Crystal record: Cu3Mn2VO6 (Cm)

The starting structure is that of Cu3Fe2VO6 (P-3m1), with Fe replaced by Mn.

VASP relaxed the atoms and the lattice in PBE+U, with PBE PAW potentials (O, V_pv, Mn_pv, Cu), a 520 eV cutoff, Gaussian smearing of 0.05 eV, U = 3.25 eV on V d, U = 3.9 eV on Mn d and 8×8×1 k-points along the computed cell's own vectors. r2SCAN was run once at that geometry, with no U, from the same starting spins. The spins are collinear and spin–orbit coupling is left out, so no moment has an orbital part. An atom's moment is the part within a sphere round it, so the atoms' moments needn't add up to the cell's. In a test, such moments on V to Ni lay typically 0.2 to 0.4 μB from measured ordered moments. In a test, a search of spin orders like the one below ended with antiparallel spins for three in four known antiferromagnets, and with parallel ones for seven in eight ferromagnets.

Computing times, on virtual CPUs of a shared server
Method | k-points | Work | Runs | Total CPU time
PBE+U (VASP) | 8×8×1 | 1 cell of 24 atoms, relaxed | 29 | 65 h
r2SCAN (VASP) | 8×8×1 | 1 cell of 24 atoms, fixed geometry | 1 | 10 h
A total includes any relaxation, mostly from another method's geometry, and further runs for band edges, spin states, other properties or references, whose cells and meshes can differ.

To within 0.02 Å, the relaxed crystal has the higher symmetry C2/m. In a test of crystals so near a higher symmetry, about one in twenty had stopped over 1 meV per atom short of its minimum. The PBE+U formation energy is against the pure elements, each relaxed by the same method but with no U on V or Mn. It includes the fitted corrections of Wang et al. (2021) that the Materials Project uses: −0.687 eV for each O, −1.700 eV for each V and −1.668 eV for each Mn. In a test on known compounds, such values lay typically 0.05 eV per atom from measured enthalpies, and over 0.18 in one case of ten. It doesn't show whether the crystal is stable against other compounds.

The crystal is monoclinic (Cm). Its 24-atom cell in extended XYZ format, in Å:
24
Lattice="3.1816 -0.0989 0.088 -1.6765 2.7059 -0.088 0.9653 -0.5573 34.4121" pbc="T T T"
O 1.996 0.581 12.541
O -0.08 1.779 0.968
O -1.465 2.579 6.674
O 3.437 -0.251 10.528
O 2.069 0.539 16.232
O -0.023 1.746 4.66
O 2.503 0.288 29.745
O 0.397 1.504 18.172
O -0.987 2.303 23.877
O 3.943 -0.544 27.73
O 2.557 0.257 33.438
O 0.455 1.47 21.863
V 2.474 2.043 34.409
V 1.986 2.325 17.202
Mn 1.686 0.76 5.755
Mn 0.287 1.567 11.447
Mn 2.163 0.484 22.957
Mn 0.794 1.275 28.65
Cu 1.739 2.467 8.601
Cu 2.036 0.557 14.378
Cu -0.055 1.765 2.822
Cu 2.231 2.183 25.804
Cu 2.533 0.271 31.583
Cu 0.422 1.489 20.026

Spin moments in μB, in the same order of atoms:
PBE+U: −0.04 −0.02 −0.04 −0.04 0.02 −0.04 0.04 0.02 0.04 0.04 −0.02 0.04 1.92 −1.92 4.01 4.01 −4.01 −4.01 −0.05 −0.03 −0.03 0.05 0.03 0.03
r2SCAN: 0.01 −0.01 0.01 0.01 0.01 0.01 −0.01 0.01 −0.01 −0.01 −0.01 −0.01 1.87 −1.87 3.85 3.85 −3.85 −3.85 −0.02 −0.01 −0.01 0.02 0.01 0.01

Property | Method and value
Net spin moment of the 24-atom cell | PBE+U gives 0.00 μB, r2SCAN gives 0.01 μB
Formation energy | PBE+U gives −1.639 eV/atom
Volume | PBE+U gives 12.09 Å³ per atom

In PBE+U the state given has antiparallel spins that cancel, and a gap at the computed k-points. Its spins started with sizes of 3 μB on V and 5 μB on Mn. The cell was doubled to hold this order. The crystal was first relaxed from a start with parallel spins, and two other patterns of signs were then tried at that geometry. The lower lay 450 meV per atom of Mn or V below the first state, so it was relaxed in its turn and was taken further. The first had parallel spins, with a net moment of 16.32 μB for this cell. An order that wasn't tried may lie lower. While the symmetry was kept, the lowest of these states had partly filled d levels and no gap. So it was relaxed again with no symmetry, which lets the d orbitals fill otherwise. That lowered it by 62 meV per atom, and gave the structure and values here. The orders weren't compared again. Any distortions of under 0.02 Å were then averaged out. The crystal started in the space group P-3m1 and ended in Cm. That change may belong to this one state at 0 K, and need not be seen in a sample.